Trigonal Be2CdZnSe4 from first principles

This crystal was derived from Mg2CdZnS4 (R3m; itself made from CdS by substitution) by replacing S by Se, then replacing Mg by Be.

How was it computed?
Our DFT code relaxed the cell in r2SCAN, with our DFT code's soft PAW datasets, plane waves to 500 eV, Gaussian smearing of 0.02 eV. A copy was also relaxed with the hybrid HSE06 (VASP) and PBEsol (our DFT code).

Computing times, on virtual CPUs of a shared AMD EPYC server
Method | k-points | One run
r2SCAN (our DFT code) | 7×7×7 | 72 s on 1 CPU
PBEsol (our DFT code) | 7×7×7 | 42 s on 1 CPU
r2SCAN+D4 (our DFT code) | 7×7×7 | 42 s on 1 CPU
MS-PBEl (VASP) | 7×7×7 | not given
DD-r2SCANH (our DFT code) | 4×4×4 | 66 s on 2 CPUs
HSE06 (VASP) | 4×4×4 | not given
One run is the wall time to compute the 8-atom cell from scratch, at fixed geometry with those k-points, plus any analysis of its bands, orbitals and charges, which differs between methods. One run of DD-r2SCANH (our DFT code) leaves out the run for its permittivity. Semilocal runs correct the energies, forces and stresses of HSE06 (VASP) for a coarse k-mesh, and a single run's time leaves them out.

The HSE06 k-mesh is coarse, which can put its gap about 0.05 eV off.

Where are the atoms?
The crystal is trigonal (R3m). Its primitive cell in POSCAR format:
Be2CdZnSe4
1.0
1.9448 3.3685 0
-1.9448 3.3685 0
0 -2.2457 12.9864
Be Se Zn Cd
2 4 1 1
Direct
0.0031 0.0031 0.0092
0.4963 0.4963 0.489
0.1804 0.1804 0.5411
0.9465 0.9465 0.8396
0.6871 0.6871 0.0613
0.4396 0.4396 0.3188
0.7495 0.7495 0.2485
0.2475 0.2475 0.7425

Be has 4 Se at 2.20 to 2.35 Å; Zn has 4 Se at 2.42 to 2.43 Å; Cd has 4 Se at 2.58 to 2.62 Å.

What is known of its stability?
At 0 K, r2SCAN finds no imaginary vibration at the zone centre.

What does the calculation predict?
Property | Method and value
Band gap (eV) | r2SCAN gives 2.00, HSE06 gives 2.48, PBEsol gives 1.43
Formation energy (eV/atom) | r2SCAN gives −0.783, HSE06 gives −0.778, PBEsol gives −0.628
Volume per atom (Å³) | r2SCAN gives 21.27, HSE06 gives 21.29, PBEsol gives 20.82
Mean static permittivity | r2SCAN gives 9.1, PBEsol gives 9.6
Bulk modulus (GPa) | PBEsol gives 65
Harmonic-mean electron mass (m_e) | r2SCAN gives 0.176, HSE06 gives 0.177, PBEsol gives 0.144

In r2SCAN the gap is direct; the valence edge is mainly Se p.